Relaxed structures: AlN

Films of AlN with (11-20) faces were cut to different thicknesses. Each has the bulk's composition, and bare surfaces. The in-plane lattice was held at the bulk's, and all atoms relaxed.

The (11-20) surface of AlN (P63/mmc), 6.6 Å film, relaxed in PBEsol (VASP):
16
Lattice="4.1398 0 0 0 5.7187 0 0 0 17.9522" pbc="T T F"
N 3.105 0.989 6.459
N 1.035 4.73 6.459
Al 1.035 0.879 6.58
Al 3.105 4.84 6.58
Al 3.105 1.912 8.121
Al 1.035 3.807 8.121
N 1.035 1.901 8.16
N 3.105 3.818 8.16
Al 1.035 0.947 9.831
N 3.105 0.958 9.793
N 1.035 4.76 9.793
Al 3.105 4.771 9.831
Al 3.105 1.981 11.372
Al 1.035 3.738 11.372
N 1.035 1.871 11.493
N 3.105 3.848 11.493

The (11-20) surface of AlN (P63/mmc), 9.9 Å film, relaxed in PBEsol (VASP):
24
Lattice="4.1398 0 0 0 5.7187 0 0 0 21.2536" pbc="T T F"
N 3.105 0.988 6.46
N 1.035 4.731 6.46
Al 1.035 0.88 6.577
Al 3.105 4.839 6.577
Al 3.105 1.908 8.125
Al 1.035 3.81 8.125
N 1.035 1.906 8.155
N 3.105 3.813 8.155
Al 1.035 0.949 9.807
N 3.105 0.959 9.796
N 1.035 4.76 9.796
Al 3.105 4.77 9.807
Al 3.105 1.911 11.446
Al 1.035 3.808 11.446
N 1.035 1.9 11.457
N 3.105 3.818 11.457
Al 1.035 0.951 13.128
N 3.105 0.953 13.098
N 1.035 4.765 13.098
Al 3.105 4.768 13.128
Al 3.105 1.979 14.676
Al 1.035 3.739 14.676
N 1.035 1.872 14.794
N 3.105 3.847 14.794

The (11-20) surface of AlN (P63/mmc), 13.2 Å film, relaxed in PBEsol (VASP):
32
Lattice="4.1398 0 0 0 5.7187 0 0 0 24.555" pbc="T T F"
N 3.105 0.988 6.459
N 1.035 4.731 6.459
Al 1.035 0.88 6.577
Al 3.105 4.839 6.577
Al 3.105 1.908 8.125
Al 1.035 3.811 8.125
N 1.035 1.906 8.154
N 3.105 3.812 8.154
Al 1.035 0.949 9.806
N 3.105 0.958 9.797
N 1.035 4.76 9.797
Al 3.105 4.769 9.806
N 1.035 1.905 11.453
Al 3.105 1.907 11.45
Al 1.035 3.811 11.45
N 3.105 3.813 11.453
Al 1.035 0.952 13.105
N 3.105 0.954 13.102
N 1.035 4.765 13.102
Al 3.105 4.767 13.105
Al 3.105 1.91 14.749
Al 1.035 3.809 14.749
N 1.035 1.901 14.758
N 3.105 3.818 14.758
Al 1.035 0.951 16.43
N 3.105 0.953 16.401
N 1.035 4.766 16.401
Al 3.105 4.767 16.43
Al 3.105 1.979 17.978
Al 1.035 3.74 17.978
N 1.035 1.872 18.096
N 3.105 3.847 18.096

The (11-20) surface of AlN (P63/mmc), 16.5 Å film, relaxed in PBEsol (VASP):
40
Lattice="4.1398 0 0 0 5.7187 0 0 0 27.8565" pbc="T T F"
N 3.105 0.988 6.459
N 1.035 4.731 6.459
Al 1.035 0.88 6.576
Al 3.105 4.839 6.576
Al 3.105 1.908 8.125
Al 1.035 3.811 8.125
N 1.035 1.906 8.154
N 3.105 3.812 8.154
Al 1.035 0.949 9.805
N 3.105 0.958 9.796
N 1.035 4.76 9.796
Al 3.105 4.769 9.805
Al 3.105 1.907 11.45
Al 1.035 3.812 11.45
N 1.035 1.906 11.452
N 3.105 3.813 11.452
Al 1.035 0.953 13.103
N 3.105 0.954 13.102
N 1.035 4.765 13.102
Al 3.105 4.766 13.103
N 1.035 1.906 14.754
Al 3.105 1.907 14.753
Al 1.035 3.812 14.753
N 3.105 3.813 14.754
Al 1.035 0.952 16.407
N 3.105 0.954 16.404
N 1.035 4.765 16.404
Al 3.105 4.766 16.407
N 1.035 1.901 18.06
Al 3.105 1.91 18.051
Al 1.035 3.809 18.051
N 3.105 3.818 18.06
Al 1.035 0.951 19.732
N 3.105 0.953 19.703
N 1.035 4.766 19.703
Al 3.105 4.767 19.732
Al 3.105 1.979 21.28
Al 1.035 3.739 21.28
N 1.035 1.872 21.397
N 3.105 3.847 21.397
